Relaxed structures: TaSnS4

In TaSnS4, one Ta atom in 4 was replaced by V, Nb or Sb. All runs used one cell of 24 atoms, in which the atoms and the lattice relaxed.

TaSnS4 (P21/m), relaxed in rVV10:
{"group": "P2_1/m", "cell": {"a": 5.822, "b": 3.571, "c": 12.71, "beta": 90.65}, "sites": [["S", "2e", 0.2369, 0.25, 0.8083], ["S", "2e", 0.2482, 0.25, 0.274], ["S", "2e", 0.2616, 0.75, 0.5434], ["S", "2e", 0.27, 0.75, 0.0425], ["Sn", "2e", 0.0007, 0.75, 0.372], ["Ta", "2e", 0.0081, 0.25, 0.1076]]}

TaSnS4 (P21/m), relaxed in HSE06+D3(BJ):
{"group": "P2_1/m", "cell": {"a": 5.645, "b": 3.464, "c": 12.301, "beta": 90.58}, "sites": [["S", "2e", 0.241, 0.25, 0.8052], ["S", "2e", 0.2527, 0.25, 0.2768], ["S", "2e", 0.261, 0.75, 0.5437], ["S", "2e", 0.2776, 0.75, 0.0433], ["Sn", "2e", 0.0033, 0.75, 0.3719], ["Ta", "2e", 0.0078, 0.25, 0.1066]]}

V substituting for Ta in TaSnS4 (P21/m), 1 in 4, spin-polarized, relaxed in r2SCAN+D3(BJ):
24
Lattice="-5.8583 3.5278 0.0036 5.8583 3.5278 -0.0036 0.005 -3.5278 -12.4223" pbc="T T T"
S -4.346 0.854 -11.907
S 1.512 0.91 -11.911
V 0.062 -0.882 -11.059
Ta -0.064 2.646 -10.916
S -1.393 0.872 -10.004
S 4.465 0.892 -10.008
S 1.394 -0.882 -9.007
S 1.45 2.646 -8.973
Sn 0.003 0.859 -7.821
Sn 0.003 4.433 -7.821
S -1.476 2.646 -6.778
S -1.501 -0.882 -6.728
S 1.471 0.879 -5.678
S 1.471 4.413 -5.678
Sn -0.033 2.646 -4.652
Sn -0.028 -0.882 -4.623
S -1.41 0.888 -3.461
S -1.41 4.404 -3.461
S -4.482 2.646 -2.439
S 1.406 2.646 -2.444
Ta 0.029 0.922 -1.317
Ta 0.029 4.37 -1.317
S -1.484 2.646 -0.524
S 4.389 2.646 -0.541

V substituting for Ta in TaSnS4 (P21/m), 1 in 4, spin-polarized, relaxed in rVV10:
24
Lattice="-5.8047 3.5713 0.0183 5.8047 3.5713 -0.0183 0.0358 -3.5713 -12.6791" pbc="T T T"
S -4.24 0.887 -12.132
S 1.565 0.898 -12.15
V 0.112 -0.893 -11.306
Ta -0.01 2.678 -11.167
S -1.361 0.864 -10.258
S 4.444 0.921 -10.276
S 1.434 -0.893 -9.27
S 1.498 2.678 -9.203
Sn 0.016 0.869 -7.983
Sn 0.016 4.488 -7.983
S -1.524 -0.893 -6.861
S -1.509 2.678 -6.924
S 1.518 0.889 -5.791
S 1.518 4.468 -5.791
Sn -0.016 -0.893 -4.705
Sn -0.032 2.678 -4.745
S -1.43 0.898 -3.488
S -1.43 4.459 -3.488
S 1.423 2.678 -2.461
S -4.405 2.678 -2.432
Ta 0.021 0.935 -1.339
Ta 0.021 4.422 -1.339
S 4.306 2.678 -0.554
S -1.504 2.678 -0.504

V substituting for Ta in TaSnS4 (P21/m), 1 in 4, spin-polarized, relaxed in HSE06+D3(BJ):
24
Lattice="-5.6524 3.4984 -0.0073 5.6524 3.4984 0.0073 -0.0184 -3.4984 -12.2724" pbc="T T T"
S -4.149 0.837 -11.774
S 1.504 0.912 -11.767
V 0.029 -0.875 -10.932
Ta -0.099 2.624 -10.783
S -1.413 0.872 -9.869
S 4.239 0.878 -9.862
S 1.383 -0.875 -8.898
S 1.441 2.624 -8.873
Sn 0.01 0.853 -7.734
Sn 0.01 4.395 -7.734
S -1.494 -0.875 -6.657
S -1.465 2.624 -6.7
S 1.448 0.872 -5.599
S 1.448 4.376 -5.599
Sn -0.053 -0.875 -4.572
Sn -0.054 2.624 -4.596
S -1.414 0.882 -3.421
S -1.414 4.366 -3.421
S -4.296 2.624 -2.424
S 1.391 2.624 -2.41
Ta 0.025 0.908 -1.274
Ta 0.025 4.339 -1.274
S 4.174 2.624 -0.554
S -1.496 2.624 -0.542

Nb substituting for Ta in TaSnS4 (P21/m), 1 in 4, relaxed in r2SCAN+D3(BJ):
24
Lattice="-5.8579 3.5171 0.0138 5.8579 3.5171 -0.0138 0.0278 -3.5171 -12.437" pbc="T T T"
S -4.275 0.828 -11.903
S 1.583 0.93 -11.917
Nb 0.102 -0.879 -11.17
Ta 0.028 2.638 -11.024
S -1.351 0.875 -10.007
S 4.507 0.884 -10.021
S 1.438 -0.879 -8.998
S 1.453 2.638 -8.982
Sn 0.024 0.862 -7.81
Sn 0.024 4.413 -7.81
S -1.468 2.638 -6.769
S -1.475 -0.879 -6.726
S 1.495 0.881 -5.687
S 1.495 4.394 -5.687
Sn 0.007 -0.879 -4.61
Sn -0.011 2.638 -4.647
S -1.412 0.882 -3.443
S -1.412 4.394 -3.443
S -4.498 2.638 -2.406
S 1.383 2.638 -2.435
Ta -0.029 0.926 -1.33
Ta -0.029 4.35 -1.33
S -1.579 2.638 -0.574
S 4.332 2.638 -0.516

Nb substituting for Ta in TaSnS4 (P21/m), 1 in 4, relaxed in rVV10:
24
Lattice="-5.8161 3.5728 0.0256 5.8161 3.5728 -0.0256 0.052 -3.5728 -12.7056" pbc="T T T"
S -4.193 0.851 -12.152
S 1.623 0.935 -12.178
Nb 0.122 -0.893 -11.392
Ta 0.053 2.68 -11.279
S -1.347 0.891 -10.254
S 4.469 0.896 -10.279
S 1.481 -0.893 -9.23
S 1.492 2.68 -9.22
Sn 0.037 0.88 -7.982
Sn 0.037 4.479 -7.982
S -1.498 -0.893 -6.876
S -1.493 2.68 -6.911
S 1.542 0.895 -5.807
S 1.542 4.464 -5.807
Sn 0.015 -0.893 -4.712
Sn -0.001 2.68 -4.743
S -1.428 0.894 -3.479
S -1.428 4.465 -3.479
S 1.402 2.68 -2.453
S -4.431 2.68 -2.42
Ta -0.027 0.929 -1.359
Ta -0.027 4.431 -1.359
S -1.585 2.68 -0.572
S 4.269 2.68 -0.545

Nb substituting for Ta in TaSnS4 (P21/m), 1 in 4, relaxed in HSE06+D3(BJ):
24
Lattice="-5.6529 3.4863 -0.0118 5.6529 3.4863 0.0118 -0.0272 -3.4863 -12.2877" pbc="T T T"
S -4.127 0.781 -11.756
S 1.526 0.962 -11.744
Nb 0.063 -0.872 -11.111
Ta -0.075 2.615 -10.833
S -1.394 0.844 -9.881
S 4.259 0.899 -9.87
S 1.389 -0.872 -8.918
S 1.421 2.615 -8.857
Sn 0.016 0.839 -7.709
Sn 0.016 4.391 -7.709
S -1.488 2.615 -6.73
S -1.483 -0.872 -6.635
S 1.447 0.88 -5.609
S 1.447 4.349 -5.609
Sn -0.089 2.615 -4.613
Sn -0.021 -0.872 -4.517
S -1.43 0.874 -3.401
S -1.43 4.355 -3.401
S 1.384 2.615 -2.452
S -4.31 2.615 -2.402
Ta 0.001 0.98 -1.291
Ta 0.001 4.249 -1.291
S -1.615 2.615 -0.634
S 4.166 2.615 -0.479

Sb substituting for Ta in TaSnS4 (P21/m), 1 in 4, relaxed in r2SCAN+D3(BJ):
24
Lattice="-5.8351 3.6053 -0.0008 5.8351 3.6053 0.0008 -0.0067 -3.6053 -12.6453" pbc="T T T"
S -4.386 0.821 -12.221
S 1.449 0.982 -12.22
Ta -0.046 2.704 -11.309
Sb 0.01 -0.901 -10.944
S 4.42 0.77 -10.086
S -1.415 1.033 -10.086
S 1.397 2.704 -9.162
S 1.522 -0.901 -8.878
Sn 0.037 0.941 -7.898
Sn 0.037 4.467 -7.898
S -1.451 -0.901 -6.89
S -1.46 2.704 -6.837
S 1.48 0.902 -5.768
S 1.48 4.506 -5.768
Sn -0.03 -0.901 -4.748
Sn 0.009 2.704 -4.709
S -1.416 0.898 -3.573
S -1.416 4.51 -3.573
S -4.475 2.704 -2.524
S 1.348 2.704 -2.517
Ta -0.038 0.878 -1.46
Ta -0.038 4.53 -1.46
S -1.419 2.704 -0.576
S 4.321 2.704 -0.638

Sb substituting for Ta in TaSnS4 (P21/m), 1 in 4, relaxed in rVV10:
24
Lattice="-5.7654 3.6687 0.0022 5.7654 3.6687 -0.0022 -0.0001 -3.6687 -12.9612" pbc="T T T"
S -4.316 0.799 -12.53
S 1.449 1.035 -12.533
Ta -0.106 2.752 -11.559
Sb 0.007 -0.917 -11.243
S 4.313 0.769 -10.358
S -1.452 1.065 -10.356
S 1.425 2.752 -9.425
S 1.559 -0.917 -9.133
Sn 0.064 0.956 -8.091
Sn 0.064 4.548 -8.091
S -1.469 -0.917 -7.06
S -1.476 2.752 -7.014
S 1.537 0.91 -5.91
S 1.537 4.593 -5.91
Sn -0.015 -0.917 -4.865
Sn 0.033 2.752 -4.833
S -1.424 0.905 -3.617
S -1.424 4.598 -3.617
S -4.388 2.752 -2.555
S 1.376 2.752 -2.542
Ta -0.032 0.907 -1.512
Ta -0.032 4.596 -1.512
S -1.458 2.752 -0.648
S 4.23 2.752 -0.622

Sb substituting for Ta in TaSnS4 (P21/m), 1 in 4, relaxed in HSE06+D3(BJ):
24
Lattice="-5.6182 3.5714 -0.0038 5.6182 3.5714 0.0038 -0.013 -3.5714 -12.4804" pbc="T T T"
S -4.158 0.822 -12.062
S 1.46 0.963 -12.059
Ta -0.04 2.679 -11.193
Sb 0.011 -0.893 -10.787
S -1.407 1.025 -9.953
S 4.211 0.761 -9.949
S 1.387 2.679 -9.053
S 1.511 -0.893 -8.752
Sn 0.037 0.939 -7.797
Sn 0.037 4.418 -7.797
S -1.442 -0.893 -6.816
S -1.447 2.679 -6.742
S 1.457 0.896 -5.686
S 1.457 4.461 -5.686
Sn -0.05 -0.893 -4.687
Sn -0.001 2.679 -4.631
S -1.419 0.897 -3.539
S -1.419 4.46 -3.539
S -4.27 2.679 -2.503
S 1.341 2.679 -2.471
Ta -0.048 0.857 -1.41
Ta -0.048 4.5 -1.41
S 4.095 2.679 -0.687
S -1.413 2.679 -0.554
